Relaxed structures: Ga2PAs

Shear strain was applied to Ga2PAs between [11-20] and [1-100]. The strain is the decrease of the right angle between them, in hundredths of a radian. Only the atoms relaxed in the strained cells.

Ga2PAs (P3m1), relaxed in HSE06:
{"group": "P3m1", "cell": {"a": 3.929, "c": 19.425}, "sites": [["As", "1b", "1/3", "2/3", 0.1216], ["As", "1c", "2/3", "1/3", 0.2926], ["As", "1c", "2/3", "1/3", 0.6259], ["Ga", "1b", "1/3", "2/3", 0.3373], ["Ga", "1b", "1/3", "2/3", 0.6706], ["Ga", "1b", "1/3", "2/3", 0.9946], ["Ga", "1c", "2/3", "1/3", 0.166], ["Ga", "1c", "2/3", "1/3", 0.499], ["Ga", "1c", "2/3", "1/3", 0.8326], ["P", "1b", "1/3", "2/3", 0.4596], ["P", "1b", "1/3", "2/3", 0.7929], ["P", "1c", "2/3", "1/3", 0.9552]]}

Ga2PAs (P3m1), relaxed in PBEsol:
{"group": "P3m1", "cell": {"a": 3.909, "c": 19.342}, "sites": [["As", "1b", "1/3", "2/3", 0.1214], ["As", "1c", "2/3", "1/3", 0.2926], ["As", "1c", "2/3", "1/3", 0.6259], ["Ga", "1b", "1/3", "2/3", 0.3374], ["Ga", "1b", "1/3", "2/3", 0.6707], ["Ga", "1b", "1/3", "2/3", 0.9945], ["Ga", "1c", "2/3", "1/3", 0.166], ["Ga", "1c", "2/3", "1/3", 0.499], ["Ga", "1c", "2/3", "1/3", 0.8326], ["P", "1b", "1/3", "2/3", 0.4597], ["P", "1b", "1/3", "2/3", 0.7929], ["P", "1c", "2/3", "1/3", 0.9552]]}

Ga2PAs (P3m1), relaxed in r2SCAN:
{"group": "P3m1", "cell": {"a": 3.917, "c": 19.389}, "sites": [["As", "1b", "1/3", "2/3", 0.1216], ["As", "1c", "2/3", "1/3", 0.2925], ["As", "1c", "2/3", "1/3", 0.6259], ["Ga", "1b", "1/3", "2/3", 0.3373], ["Ga", "1b", "1/3", "2/3", 0.6706], ["Ga", "1b", "1/3", "2/3", 0.9948], ["Ga", "1c", "2/3", "1/3", 0.1661], ["Ga", "1c", "2/3", "1/3", 0.4991], ["Ga", "1c", "2/3", "1/3", 0.8326], ["P", "1b", "1/3", "2/3", 0.4595], ["P", "1b", "1/3", "2/3", 0.7928], ["P", "1c", "2/3", "1/3", 0.9552]]}

Ga2PAs (P3m1), +1.12% shear strain between [11-20] and [1-100], relaxed in HSE06:
12
Lattice="1.9836 3.4137 0 1.9455 -3.3917 0 0 0 -19.4251" pbc="T T T"
Ga 1.96 -1.123 -19.321
P 1.98 1.145 -18.555
Ga 1.97 1.145 -16.173
P 1.95 -1.123 -15.402
Ga 1.959 -1.123 -13.026
As 1.98 1.145 -12.159
Ga 1.969 1.145 -9.693
P 1.95 -1.123 -8.929
Ga 1.959 -1.123 -6.551
As 1.98 1.145 -5.684
Ga 1.97 1.145 -3.224
As 1.949 -1.123 -2.362

Ga2PAs (P3m1), +1.12% shear strain between [11-20] and [1-100], relaxed in PBEsol:
12
Lattice="1.9737 3.3966 0 1.9357 -3.3747 0 0 0 -19.3423" pbc="T T T"
Ga 1.95 -1.118 -19.236
P 1.97 1.139 -18.475
Ga 1.96 1.139 -16.104
P 1.94 -1.118 -15.337
Ga 1.949 -1.118 -12.974
As 1.971 1.139 -12.106
Ga 1.96 1.14 -9.652
P 1.94 -1.117 -8.892
Ga 1.949 -1.118 -6.527
As 1.97 1.139 -5.659
Ga 1.96 1.14 -3.211
As 1.939 -1.117 -2.349

Ga2PAs (P3m1), +1.12% shear strain between [11-20] and [1-100], relaxed in r2SCAN:
12
Lattice="1.9775 3.4033 0 1.9395 -3.3813 0 0 0 -19.389" pbc="T T T"
Ga 1.954 -1.12 -19.288
P 1.973 1.142 -18.521
Ga 1.963 1.142 -16.144
P 1.944 -1.12 -15.371
Ga 1.953 -1.12 -13.002
As 1.974 1.142 -12.135
Ga 1.963 1.142 -9.677
P 1.944 -1.12 -8.91
Ga 1.953 -1.12 -6.539
As 1.974 1.142 -5.672
Ga 1.964 1.142 -3.22
As 1.943 -1.12 -2.358

Ga2PAs (P3m1), +2.25% shear strain between [11-20] and [1-100], relaxed in HSE06:
12
Lattice="2.0028 3.4248 0 1.9263 -3.3806 0 0 0 -19.4251" pbc="T T T"
Ga 1.955 -1.112 -19.321
P 1.995 1.156 -18.555
Ga 1.975 1.156 -16.173
P 1.935 -1.112 -15.402
Ga 1.954 -1.112 -13.026
As 1.996 1.156 -12.159
Ga 1.974 1.157 -9.694
P 1.935 -1.112 -8.929
Ga 1.953 -1.112 -6.551
As 1.996 1.156 -5.684
Ga 1.975 1.157 -3.224
As 1.932 -1.112 -2.362

Ga2PAs (P3m1), +2.25% shear strain between [11-20] and [1-100], relaxed in PBEsol:
12
Lattice="1.9928 3.4076 0 1.9166 -3.3636 0 0 0 -19.3423" pbc="T T T"
Ga 1.946 -1.107 -19.236
P 1.986 1.15 -18.475
Ga 1.964 1.151 -16.104
P 1.924 -1.106 -15.337
Ga 1.944 -1.107 -12.974
As 1.987 1.15 -12.106
Ga 1.964 1.151 -9.652
P 1.924 -1.106 -8.892
Ga 1.944 -1.107 -6.527
As 1.987 1.15 -5.659
Ga 1.964 1.151 -3.211
As 1.921 -1.106 -2.349

Ga2PAs (P3m1), +2.25% shear strain between [11-20] and [1-100], relaxed in r2SCAN:
12
Lattice="1.9967 3.4143 0 1.9204 -3.3703 0 0 0 -19.389" pbc="T T T"
Ga 1.949 -1.109 -19.288
P 1.989 1.152 -18.521
Ga 1.968 1.153 -16.144
P 1.929 -1.108 -15.371
Ga 1.948 -1.109 -13.002
As 1.99 1.152 -12.135
Ga 1.968 1.153 -9.677
P 1.929 -1.108 -8.91
Ga 1.947 -1.109 -6.539
As 1.99 1.152 -5.672
Ga 1.969 1.153 -3.22
As 1.926 -1.108 -2.358

Ga2PAs (P3m1), +3.38% shear strain between [11-20] and [1-100], relaxed in HSE06:
12
Lattice="2.0221 3.4359 0 1.907 -3.3695 0 0 0 -19.4251" pbc="T T T"
Ga 1.95 -1.102 -19.321
P 2.01 1.166 -18.555
Ga 1.98 1.168 -16.173
P 1.92 -1.1 -15.402
Ga 1.948 -1.102 -13.026
As 2.012 1.166 -12.159
Ga 1.979 1.168 -9.694
P 1.919 -1.1 -8.928
Ga 1.948 -1.101 -6.552
As 2.012 1.167 -5.684
Ga 1.98 1.168 -3.224
As 1.916 -1.1 -2.362

Ga2PAs (P3m1), +3.38% shear strain between [11-20] and [1-100], relaxed in PBEsol:
12
Lattice="2.0119 3.4187 0 1.8975 -3.3526 0 0 0 -19.3423" pbc="T T T"
Ga 1.941 -1.096 -19.236
P 2.002 1.161 -18.475
Ga 1.969 1.162 -16.104
P 1.909 -1.095 -15.337
Ga 1.94 -1.096 -12.974
As 2.004 1.161 -12.106
Ga 1.968 1.162 -9.652
P 1.908 -1.095 -8.892
Ga 1.939 -1.096 -6.527
As 2.004 1.161 -5.659
Ga 1.969 1.162 -3.211
As 1.904 -1.094 -2.349

Ga2PAs (P3m1), +3.38% shear strain between [11-20] and [1-100], relaxed in r2SCAN:
12
Lattice="2.0159 3.4254 0 1.9012 -3.3592 0 0 0 -19.389" pbc="T T T"
Ga 1.944 -1.098 -19.288
P 2.003 1.163 -18.521
Ga 1.974 1.164 -16.144
P 1.914 -1.097 -15.371
Ga 1.942 -1.098 -13.002
As 2.006 1.163 -12.135
Ga 1.973 1.164 -9.677
P 1.914 -1.097 -8.91
Ga 1.942 -1.098 -6.539
As 2.006 1.163 -5.672
Ga 1.975 1.165 -3.22
As 1.91 -1.096 -2.358
